Relaxed structures: GaAs

The amount of Ge in GaAs was varied, by putting it in place of one Ga atom in cells of 54, 32 and 16 atoms. In each cell the atoms and the lattice relaxed.

Ge substituting for Ga in GaAs (F-43m), 3.7% Ge, relaxed in r2SCAN (VASP):
{"group": "F-43m", "cell": {"a": 17.053}, "sites": [["As", "4c", 0.25, 0.25, 0.25], ["As", "16e", 0.0833, 0.0833, 0.5833], ["As", "16e", 0.0844, 0.0844, 0.9156], ["As", "24g", 0.0836, 0.25, 0.75], ["As", "48h", 0.0833, 0.0833, 0.2503], ["Ga", "16e", 0.1666, 0.1666, 0.6666], ["Ga", "16e", 0.1668, 0.1668, 0.3332], ["Ga", "24f", 0, 0, 0.3336], ["Ga", "48h", 0.001, 0.1672, 0.1672], ["Ge", "4a", 0, 0, 0]]}

Ge substituting for Ga in GaAs (F-43m), 3.7% Ge, relaxed in PBEsol (GPAW):
{"group": "F-43m", "cell": {"a": 17.113}, "sites": [["As", "4c", 0.25, 0.25, 0.25], ["As", "16e", 0.0833, 0.0833, 0.5833], ["As", "16e", 0.0841, 0.0841, 0.9159], ["As", "24g", 0.0836, 0.25, 0.75], ["As", "48h", 0.0833, 0.0833, 0.2504], ["Ga", "16e", 0.1665, 0.1665, 0.6665], ["Ga", "16e", 0.1668, 0.1668, 0.3332], ["Ga", "24f", 0, 0, 0.3337], ["Ga", "48h", 0.0011, 0.1672, 0.1672], ["Ge", "4a", 0, 0, 0]]}

Ge substituting for Ga in GaAs (F-43m), 6.25% Ge, relaxed in r2SCAN (VASP):
{"group": "I-43m", "cell": {"a": 11.382}, "sites": [["As", "8c", 0.1273, 0.1273, 0.8727], ["As", "24g", 0.1247, 0.3751, 0.6249], ["Ga", "6b", 0, 0, 0.5], ["Ga", "24g", 0.0013, 0.2508, 0.2508], ["Ge", "2a", 0, 0, 0]]}

Ge substituting for Ga in GaAs (F-43m), 6.25% Ge, relaxed in PBEsol (GPAW):
{"group": "I-43m", "cell": {"a": 11.42}, "sites": [["As", "8c", 0.1265, 0.1265, 0.8735], ["As", "24g", 0.1245, 0.3749, 0.6251], ["Ga", "6b", 0, 0, 0.5], ["Ga", "24g", 0.0016, 0.2506, 0.2506], ["Ge", "2a", 0, 0, 0]]}

Ge substituting for Ga in GaAs (F-43m), 12.5% Ge, relaxed in r2SCAN (VASP):
{"group": "F-43m", "cell": {"a": 11.408}, "sites": [["As", "16e", 0.1248, 0.1248, 0.3752], ["As", "16e", 0.1271, 0.1271, 0.8729], ["Ga", "4b", 0, 0, 0.5], ["Ga", "24g", 0.0012, 0.25, 0.25], ["Ge", "4a", 0, 0, 0]]}

Ge substituting for Ga in GaAs (F-43m), 12.5% Ge, relaxed in PBEsol (GPAW):
{"group": "F-43m", "cell": {"a": 11.449}, "sites": [["As", "16e", 0.1246, 0.1246, 0.3754], ["As", "16e", 0.1267, 0.1267, 0.8733], ["Ga", "4b", 0, 0, 0.5], ["Ga", "24g", 0.0023, 0.25, 0.25], ["Ge", "4a", 0, 0, 0]]}
